Relaxed structures: GeSi5

One point defect at a time was put into GeSi5: Si vacancy (site 2 of 5); Si vacancy (site 5 of 5); Si-on-Ge antisite. The perfect cell has 36 atoms. Its lattice was held, and the atoms relaxed.

A neutral Si vacancy (site 2 of 5) in GeSi5 (Cmc21), 36-atom cell, spin-polarized, relaxed in r2SCAN (VASP):
35
Lattice="5.7819 -5.387 0 -5.7819 -5.387 0 0 0 -12.7322" pbc="T T T"
Si 1.927 -8.081 -12.082
Si -1.933 -8.089 -12.039
Si 0.005 -2.702 -12.039
Ge 1.927 -5.763 -11.566
Ge -1.906 -5.761 -11.549
Ge -0.021 -0.374 -11.549
Si -3.855 -4.653 -10.756
Si 0.021 -4.652 -10.67
Si 3.834 -4.652 -10.67
Si -3.855 -4.676 -8.451
Si 0.072 -4.685 -8.305
Si 3.782 -4.685 -8.305
Si -1.947 -5.656 -7.572
Si 0.019 -0.269 -7.572
Si 1.927 -5.887 -7.268
Si -1.946 -7.974 -7.102
Si 0.019 -2.587 -7.102
Si 0.043 -7.938 -5.816
Si -1.97 -2.551 -5.816
Si 1.927 -2.661 -5.656
Ge 0.054 -10.303 -5.258
Ge -1.981 -4.916 -5.258
Ge 1.927 -4.949 -5.058
Si -3.855 -6.088 -4.342
Si -0.042 -6.081 -4.345
Si 3.896 -6.081 -4.345
Si -3.855 -6.191 -1.986
Si -0.01 -6.206 -1.996
Si 3.864 -6.206 -1.996
Si -0.007 -10.512 -1.162
Si -1.92 -5.125 -1.162
Si 1.927 -5.129 -1.179
Si -0.014 -8.222 -0.713
Si -1.913 -2.835 -0.713
Si 1.927 -2.833 -0.708

A neutral Si vacancy (site 2 of 5) in GeSi5 (Cmc21), 36-atom cell, spin-polarized, relaxed in PBE (VASP) (doubtful):
35
Lattice="5.8254 -5.4128 0 -5.8254 -5.4128 0 0 0 -12.8174" pbc="T T T"
Si 1.942 -8.116 -12.177
Si -1.951 -8.136 -12.118
Si 0.009 -2.723 -12.118
Ge 1.942 -5.783 -11.652
Ge -1.915 -5.788 -11.617
Ge -0.027 -0.375 -11.617
Si -3.884 -4.661 -10.832
Si 0.027 -4.672 -10.725
Si 3.857 -4.672 -10.725
Si -3.884 -4.753 -8.516
Si 0.092 -4.733 -8.34
Si 3.792 -4.733 -8.34
Si -1.951 -5.7 -7.622
Si 0.01 -0.287 -7.622
Si 1.942 -5.986 -7.253
Si -1.965 -8.036 -7.129
Si 0.023 -2.623 -7.129
Si 0.109 -7.922 -5.934
Si -2.051 -2.509 -5.934
Si 1.942 -2.663 -5.693
Ge 0.063 -10.314 -5.307
Ge -2.005 -4.901 -5.307
Ge 1.942 -4.96 -5.05
Si -3.884 -6.103 -4.374
Si -0.061 -6.107 -4.382
Si 3.944 -6.107 -4.382
Si -3.884 -6.215 -1.998
Si -0.016 -6.234 -2.013
Si 3.899 -6.234 -2.013
Si -0.006 -10.562 -1.166
Si 1.942 -5.155 -1.201
Si -1.935 -5.149 -1.166
Si -0.02 -8.258 -0.713
Si -1.922 -2.846 -0.713
Si 1.942 -2.845 -0.712

A neutral Si vacancy (site 5 of 5) in GeSi5 (Cmc21), 36-atom cell, relaxed in r2SCAN (VASP):
35
Lattice="5.7819 -5.387 0 -5.7819 -5.387 0 0 0 -12.7322" pbc="T T T"
Si -1.935 -8.016 -12.064
Si 0.008 -2.629 -12.064
Si 1.927 -8.025 -12.041
Ge 1.927 -5.699 -11.557
Ge -1.944 -5.696 -11.546
Ge 0.017 -0.309 -11.546
Si -3.855 -4.555 -10.653
Si -0.006 -4.567 -10.717
Si 3.86 -4.567 -10.717
Si -0.032 -4.505 -8.412
Si 3.887 -4.505 -8.412
Si -3.855 -4.418 -8.293
Si -1.899 -5.631 -7.543
Si -0.028 -0.244 -7.543
Si -1.905 -7.952 -7.135
Si -0.022 -2.565 -7.135
Si 1.927 -7.83 -6.786
Si 1.927 -2.904 -5.817
Si -0.069 -8.193 -5.595
Si -1.858 -2.806 -5.595
Ge 1.927 -5.391 -5.489
Ge -0.012 -10.526 -5.177
Ge -1.915 -5.139 -5.177
Si -3.855 -6.314 -4.38
Si 0 -6.237 -4.313
Si 3.854 -6.237 -4.313
Si -3.855 -6.172 -2.025
Si 0.005 -6.154 -1.974
Si 3.849 -6.154 -1.974
Si 0.011 -10.462 -1.179
Si -1.938 -5.075 -1.179
Si 1.927 -5.066 -1.169
Si 0.007 -8.169 -0.699
Si -1.934 -2.782 -0.699
Si 1.927 -2.772 -0.717

A neutral Si vacancy (site 5 of 5) in GeSi5 (Cmc21), 36-atom cell, relaxed in PBE (VASP):
35
Lattice="5.8254 -5.4128 0 -5.8254 -5.4128 0 0 0 -12.8174" pbc="T T T"
Si -1.95 -8.065 -12.15
Si 1.942 -8.075 -12.128
Si 0.008 -2.653 -12.15
Ge -1.957 -5.727 -11.619
Ge 1.942 -5.729 -11.631
Ge 0.016 -0.314 -11.619
Si -0.005 -4.588 -10.778
Si 3.889 -4.588 -10.778
Si -3.884 -4.577 -10.719
Si -0.015 -4.53 -8.453
Si 3.899 -4.53 -8.453
Si -3.884 -4.435 -8.345
Si -1.912 -5.646 -7.596
Si -0.03 -0.233 -7.596
Si -1.918 -7.977 -7.184
Si -0.024 -2.564 -7.184
Si 1.942 -7.873 -6.833
Si 1.942 -2.899 -5.868
Si -0.073 -8.223 -5.64
Ge 1.942 -5.412 -5.566
Si -1.869 -2.81 -5.64
Ge -0.014 -10.574 -5.208
Ge -1.927 -5.161 -5.208
Si -3.884 -6.344 -4.407
Si 0.011 -6.262 -4.344
Si 3.873 -6.262 -4.344
Si -3.884 -6.206 -2.036
Si 0.008 -6.189 -1.987
Si 3.876 -6.189 -1.987
Si 0.01 -10.521 -1.187
Si -1.951 -5.108 -1.187
Si 1.942 -5.096 -1.175
Si 0.007 -8.214 -0.702
Si -1.949 -2.801 -0.702
Si 1.942 -2.79 -0.719

A neutral Si-on-Ge antisite in GeSi5 (Cmc21), 36-atom cell, relaxed in r2SCAN (VASP):
36
Lattice="5.7819 -5.387 0 -5.7819 -5.387 0 0 0 -12.7322" pbc="T T T"
Si -1.925 -8.049 -12.057
Si 1.927 -8.049 -12.062
Si -0.003 -2.662 -12.057
Ge -1.925 -5.725 -11.56
Ge 1.927 -5.726 -11.554
Ge -0.003 -0.338 -11.56
Si -3.855 -4.609 -10.713
Si 0 -4.608 -10.704
Si 3.854 -4.608 -10.704
Si -3.855 -4.594 -8.362
Si -0.002 -4.594 -8.353
Si 3.857 -4.594 -8.353
Si -1.931 -5.677 -7.535
Si 1.927 -5.668 -7.518
Si 0.003 -0.29 -7.535
Si -1.928 -7.972 -7.065
Si 1.927 -7.969 -7.078
Si 0.001 -2.585 -7.065
Si 0.007 -8.109 -5.688
Si 1.927 -2.758 -5.674
Si -1.935 -2.722 -5.688
Ge 0 -10.436 -5.187
Si 1.927 -5.056 -5.215
Ge -1.927 -5.049 -5.187
Si 0.03 -6.144 -4.356
Si 3.824 -6.144 -4.356
Si -3.855 -6.181 -4.339
Si -3.855 -6.182 -1.991
Si 0.005 -6.176 -2.002
Si 3.85 -6.176 -2.002
Si -0.003 -10.486 -1.178
Si -1.925 -5.099 -1.178
Si 1.927 -5.097 -1.169
Si 0 -8.191 -0.717
Si -1.928 -2.804 -0.717
Si 1.927 -2.804 -0.705

A neutral Si-on-Ge antisite in GeSi5 (Cmc21), 36-atom cell, relaxed in PBE (VASP):
36
Lattice="5.8254 -5.4128 0 -5.8254 -5.4128 0 0 0 -12.8174" pbc="T T T"
Si 1.942 -8.096 -12.151
Si -1.939 -8.096 -12.144
Si -0.003 -2.683 -12.144
Ge -1.939 -5.754 -11.638
Ge 1.942 -5.755 -11.631
Ge -0.003 -0.341 -11.638
Si -3.884 -4.63 -10.782
Si 0 -4.628 -10.772
Si 3.883 -4.628 -10.772
Si -3.884 -4.613 -8.416
Si -0.002 -4.614 -8.404
Si 3.886 -4.614 -8.404
Si -1.946 -5.701 -7.586
Si 1.942 -5.69 -7.566
Si 0.004 -0.288 -7.586
Si -1.943 -8.008 -7.108
Si 1.942 -8.005 -7.124
Si 0.001 -2.596 -7.108
Si 0.008 -8.139 -5.732
Si 1.942 -2.769 -5.716
Si -1.95 -2.726 -5.732
Si 1.942 -5.08 -5.252
Ge -0.001 -10.484 -5.22
Ge -1.941 -5.072 -5.22
Si -3.884 -6.216 -4.365
Si 0.035 -6.172 -4.385
Si 3.848 -6.172 -4.385
Si -3.884 -6.215 -2.001
Si 0.006 -6.207 -2.014
Si 3.878 -6.207 -2.014
Si -0.003 -10.539 -1.189
Si -1.939 -5.126 -1.189
Si 1.942 -5.124 -1.178
Si 0 -8.232 -0.721
Si -1.942 -2.819 -0.721
Si 1.942 -2.82 -0.707
